Relaxed structures: WPt6Cu

In WPt6Cu, one Cu atom in 4 was replaced by Ni, Ag or Au. All runs used one cell of 32 atoms, in which the atoms and the lattice relaxed.

WPt6Cu (P4/mmm), relaxed in r2SCAN:
{"group": "P4/mmm", "cell": {"a": 3.934, "c": 7.671}, "sites": [["Cu", "1b", 0, 0, 0.5], ["Pt", "1c", 0.5, 0.5, 0], ["Pt", "1d", 0.5, 0.5, 0.5], ["Pt", "4i", 0, 0.5, 0.2478], ["W", "1a", 0, 0, 0]]}

WPt6Cu (P4/mmm), relaxed in PBEsol:
{"group": "P4/mmm", "cell": {"a": 3.91, "c": 7.648}, "sites": [["Cu", "1b", 0, 0, 0.5], ["Pt", "1c", 0.5, 0.5, 0], ["Pt", "1d", 0.5, 0.5, 0.5], ["Pt", "4i", 0, 0.5, 0.2484], ["W", "1a", 0, 0, 0]]}

WPt6Cu (P4/mmm), relaxed in r2SCAN+rVV10:
{"group": "P4/mmm", "cell": {"a": 3.918, "c": 7.648}, "sites": [["Cu", "1b", 0, 0, 0.5], ["Pt", "1c", 0.5, 0.5, 0], ["Pt", "1d", 0.5, 0.5, 0.5], ["Pt", "4i", 0, 0.5, 0.2483], ["W", "1a", 0, 0, 0]]}

Ni substituting for Cu in WPt6Cu (P4/mmm), 1 in 4, spin-polarized, relaxed in r2SCAN:
{"group": "I4/mmm", "cell": {"a": 7.857, "c": 15.386}, "sites": [["Cu", "2b", 0, 0, 0.5], ["Cu", "4c", 0, 0.5, 0], ["Ni", "2a", 0, 0, 0], ["Pt", "8f", 0.25, 0.25, 0.25], ["Pt", "8h", 0.2465, 0.2465, 0], ["Pt", "16n", 0, 0.2496, 0.3744], ["Pt", "16n", 0, 0.2504, 0.1269], ["W", "4d", 0, 0.5, 0.25], ["W", "4e", 0, 0, 0.251]]}

Ni substituting for Cu in WPt6Cu (P4/mmm), 1 in 4, spin-polarized, relaxed in PBEsol:
{"group": "I4/mmm", "cell": {"a": 7.81, "c": 15.315}, "sites": [["Cu", "2b", 0, 0, 0.5], ["Cu", "4c", 0, 0.5, 0], ["Ni", "2a", 0, 0, 0], ["Pt", "8f", 0.25, 0.25, 0.25], ["Pt", "8h", 0.247, 0.247, 0], ["Pt", "16n", 0, 0.2497, 0.3747], ["Pt", "16n", 0, 0.2499, 0.1262], ["W", "4d", 0, 0.5, 0.25], ["W", "4e", 0, 0, 0.2507]]}

Ni substituting for Cu in WPt6Cu (P4/mmm), 1 in 4, spin-polarized, relaxed in r2SCAN+rVV10:
{"group": "I4/mmm", "cell": {"a": 7.827, "c": 15.337}, "sites": [["Cu", "2b", 0, 0, 0.5], ["Cu", "4c", 0, 0.5, 0], ["Ni", "2a", 0, 0, 0], ["Pt", "8f", 0.25, 0.25, 0.25], ["Pt", "8h", 0.2467, 0.2467, 0], ["Pt", "16n", 0, 0.2496, 0.3747], ["Pt", "16n", 0, 0.2503, 0.1266], ["W", "4d", 0, 0.5, 0.25], ["W", "4e", 0, 0, 0.2509]]}

Ag substituting for Cu in WPt6Cu (P4/mmm), 1 in 4, relaxed in r2SCAN:
{"group": "I4/mmm", "cell": {"a": 7.893, "c": 15.402}, "sites": [["Ag", "2a", 0, 0, 0], ["Cu", "2b", 0, 0, 0.5], ["Cu", "4c", 0, 0.5, 0], ["Pt", "8f", 0.25, 0.25, 0.25], ["Pt", "8h", 0.2454, 0.2454, 0.5], ["Pt", "16n", 0, 0.2487, 0.3729], ["Pt", "16n", 0, 0.2538, 0.1276], ["W", "4d", 0, 0.5, 0.25], ["W", "4e", 0, 0, 0.2488]]}

Ag substituting for Cu in WPt6Cu (P4/mmm), 1 in 4, relaxed in PBEsol:
{"group": "I4/mmm", "cell": {"a": 7.842, "c": 15.357}, "sites": [["Ag", "2a", 0, 0, 0], ["Cu", "2b", 0, 0, 0.5], ["Cu", "4c", 0, 0.5, 0], ["Pt", "8f", 0.25, 0.25, 0.25], ["Pt", "8h", 0.2456, 0.2456, 0.5], ["Pt", "16n", 0, 0.2488, 0.3733], ["Pt", "16n", 0, 0.2536, 0.1272], ["W", "4d", 0, 0.5, 0.25], ["W", "4e", 0, 0, 0.2489]]}

Ag substituting for Cu in WPt6Cu (P4/mmm), 1 in 4, relaxed in r2SCAN+rVV10:
{"group": "I4/mmm", "cell": {"a": 7.861, "c": 15.356}, "sites": [["Ag", "2a", 0, 0, 0], ["Cu", "2b", 0, 0, 0.5], ["Cu", "4c", 0, 0.5, 0], ["Pt", "8f", 0.25, 0.25, 0.25], ["Pt", "8h", 0.2455, 0.2455, 0.5], ["Pt", "16n", 0, 0.2487, 0.3732], ["Pt", "16n", 0, 0.2538, 0.1273], ["W", "4d", 0, 0.5, 0.25], ["W", "4e", 0, 0, 0.2488]]}

Au substituting for Cu in WPt6Cu (P4/mmm), 1 in 4, relaxed in r2SCAN:
{"group": "I4/mmm", "cell": {"a": 7.896, "c": 15.423}, "sites": [["Au", "2a", 0, 0, 0], ["Cu", "2b", 0, 0, 0.5], ["Cu", "4c", 0, 0.5, 0], ["Pt", "8f", 0.25, 0.25, 0.25], ["Pt", "8h", 0.2451, 0.2451, 0.5], ["Pt", "16n", 0, 0.2483, 0.3729], ["Pt", "16n", 0, 0.2546, 0.1281], ["W", "4d", 0, 0.5, 0.25], ["W", "4e", 0, 0, 0.2496]]}

Au substituting for Cu in WPt6Cu (P4/mmm), 1 in 4, relaxed in PBEsol:
{"group": "I4/mmm", "cell": {"a": 7.845, "c": 15.38}, "sites": [["Au", "2a", 0, 0, 0], ["Cu", "2b", 0, 0, 0.5], ["Cu", "4c", 0, 0.5, 0], ["Pt", "8f", 0.25, 0.25, 0.25], ["Pt", "8h", 0.2455, 0.2455, 0.5], ["Pt", "16n", 0, 0.2484, 0.3733], ["Pt", "16n", 0, 0.2543, 0.1277], ["W", "4d", 0, 0.5, 0.25], ["W", "4e", 0, 0, 0.2496]]}

Au substituting for Cu in WPt6Cu (P4/mmm), 1 in 4, relaxed in r2SCAN+rVV10:
{"group": "I4/mmm", "cell": {"a": 7.864, "c": 15.377}, "sites": [["Au", "2a", 0, 0, 0], ["Cu", "2b", 0, 0, 0.5], ["Cu", "4c", 0, 0.5, 0], ["Pt", "8f", 0.25, 0.25, 0.25], ["Pt", "8h", 0.2452, 0.2452, 0.5], ["Pt", "16n", 0, 0.2483, 0.3732], ["Pt", "16n", 0, 0.2546, 0.1278], ["W", "4d", 0, 0.5, 0.25], ["W", "4e", 0, 0, 0.2496]]}
